Relaxed structures: Rb2HfCl6

One point defect at a time was put into Rb2HfCl6: Hf interstitial; H interstitial. The perfect cell has 36 atoms. Its lattice was held, and the atoms relaxed.

Rb2HfCl6 (Fm-3m), relaxed in PBEsol:
{"group": "Fm-3m", "cell": {"a": 10.098}, "sites": [["Cl", "24e", 0, 0, 0.2417], ["Hf", "4a", 0, 0, 0], ["Rb", "8c", 0.25, 0.25, 0.25]]}

A neutral Hf interstitial in Rb2HfCl6 (Fm-3m), 36-atom cell, spin-polarized, relaxed in PBEsol:
{"group": "Pm-3m", "cell": {"a": 10.098}, "sites": [["Cl", "6e", 0, 0, 0.2415], ["Cl", "6f", 0.2489, 0.5, 0.5], ["Cl", "12h", 0, 0.2568, 0.5], ["Hf", "1a", 0, 0, 0], ["Hf", "1b", 0.5, 0.5, 0.5], ["Hf", "3c", 0, 0.5, 0.5], ["Rb", "8g", 0.2435, 0.2435, 0.2435]]}

A neutral H interstitial in Rb2HfCl6 (Fm-3m), 36-atom cell, spin-polarized, relaxed in PBEsol:
37
Lattice="0 -10.0984 0 -10.0984 0 0 0 0 -10.0984" pbc="T T T"
Hf -5.057 -4.913 -9.971
Cl -2.613 -4.933 -9.996
Cl -5.068 -2.482 -10.002
Cl -5.052 -7.391 -9.933
Cl -7.49 -4.954 -9.814
Cl -0.001 -10.018 -7.675
Rb -2.356 -2.403 -7.657
Rb -7.744 -2.384 -7.624
Rb -7.565 -7.59 -7.535
Rb -2.545 -7.581 -7.54
Cl -5.047 -0.062 -7.547
Cl -0.095 -5.032 -7.423
Cl -4.945 -4.865 -7.446
H -5.038 -3.568 -6.411
Cl -7.656 -5.108 -5.078
Cl -5.115 -2.592 -5.136
Cl -2.609 -0.191 -5.086
Cl -7.485 -0.078 -5.081
Hf -5.043 -0.059 -5.115
Cl -5.002 -7.713 -5.03
Cl -0.059 -7.484 -4.998
Hf 0.001 -5.048 -4.981
Cl -10.044 -2.606 -5.003
Cl -2.44 -4.995 -4.876
Cl -5.036 -0.065 -2.635
Cl -0.004 -10.021 -2.459
Rb -7.453 -7.571 -2.499
Rb -2.657 -7.539 -2.456
Cl -9.994 -5.025 -2.546
Rb -7.558 -2.485 -2.442
Rb -2.528 -2.49 -2.44
Cl -5.128 -5.025 -2.317
Cl -7.661 -10.008 -0.012
Cl -2.439 -10.025 -0.007
Hf -0.001 -9.989 -0.035
Cl -0.009 -7.566 0.001
Cl -10.089 -2.35 -0.013
